Relaxed structures: Hf2V2GeSi

In Hf2V2GeSi, every Hf atom was replaced by Sc, Ti or Zr. Each began in the structure of Hf2V2GeSi, and the atoms and the lattice relaxed within its symmetry.

Zr2V2GeSi (P4mm), relaxed in PBE (VASP):
{"group": "P4mm", "cell": {"a": 3.708, "c": 7.293}, "sites": [["Ge", "1a", 0, 0, 0.247], ["Si", "1b", 0.5, 0.5, 0.7541], ["V", "2c", 0, 0.5, 0.9959], ["Zr", "1a", 0, 0, 0.6438], ["Zr", "1b", 0.5, 0.5, 0.3632]]}

Ti2V2GeSi (P4mm), held on the lattice of Hf2V2GeSi, relaxed in PBE (VASP):
{"group": "P4mm", "cell": {"a": 3.681, "c": 7.225}, "sites": [["Ge", "1a", 0, 0, 0.2613], ["Si", "1b", 0.5, 0.5, 0.7401], ["Ti", "1a", 0, 0, 0.6445], ["Ti", "1b", 0.5, 0.5, 0.3649], ["V", "2c", 0, 0.5, 0.9946]]}
